Crystal record: Ca3YLu2Ni6 (Cmmm)

This crystal was derived from CaYRh2 (P4/mmm) by replacing 66.7% of the Y by Lu in an ordered pattern, then replacing Rh by Ni.

r2SCAN: meta-GGA DFT, gave the structure
HSE12: hybrid DFT, relaxed for itself
PBEsol: plane-wave DFT, relaxed for itself
PET-OMat-S: machine-learned potential, relaxed for itself

Computing times, on virtual CPUs of a shared AMD EPYC server
Method | k-points | One run
r2SCAN | 6×4×6 | 2.3 min on 1 CPU
PBEsol | 6×4×6 | 84 s on 1 CPU
r2SCAN+rVV10 | 6×4×6 | 86 s on 1 CPU
HSE12 | 6×4×6 | 2.9 min on 8 CPUs
PET-OMat-S | n/a | under 1 s on 1 CPU
One run is the wall time to compute the 12-atom cell from scratch, at fixed geometry with those k-points, plus any analysis of its bands, orbitals and charges, which differs between methods.

The properties listed below are for a state with no moment on Ni. HSE12 tends to make a metal's bands too wide and its moments too large, so a GGA is often nearer to measurement. HSE12 is a refit of the screened hybrid HSE06, with more exact exchange. The density of states is a broadened average over interpolated bands, and can be 20% or more from the value at the Fermi level itself.

data_Ca3YLu2Ni6
_symmetry_space_group_name_H-M 'Cmmm'
_symmetry_Int_Tables_number 65
_cell_length_a 4.739
_cell_length_b 14.241
_cell_length_c 6.743
_cell_angle_alpha 90
_cell_angle_beta 90
_cell_angle_gamma 90
loop_
_atom_site_label
_atom_site_fract_x
_atom_site_fract_y
_atom_site_fract_z
Ca1 0 0.3336 0
Ca2 0 0 0
Lu1 0 0.3328 0.5
Y1 0 0 0.5
Ni1 0 0.1694 0.2861
Ni2 0 0.5 0.2836

Property | r2SCAN | HSE12 | PBEsol | PET-OMat-S
Formation energy (eV/atom) | −0.179 | n/a | −0.210 | −0.249
Volume per atom (Å³) | 18.96 | 19.39 | 18.43 | 19.37
Bulk modulus (GPa) | n/a | n/a | 68 | 60
Density of states within 0.4 eV of E_F (states/eV per atom) | 0.58 | 0.42 | 0.58 | n/a
Highest phonon at Γ (cm⁻¹) | 212 | n/a | 214 | 208

It has no band gap in r2SCAN. It has none in HSE12 either.

At 0 K, r2SCAN finds no imaginary vibration at the zone centre.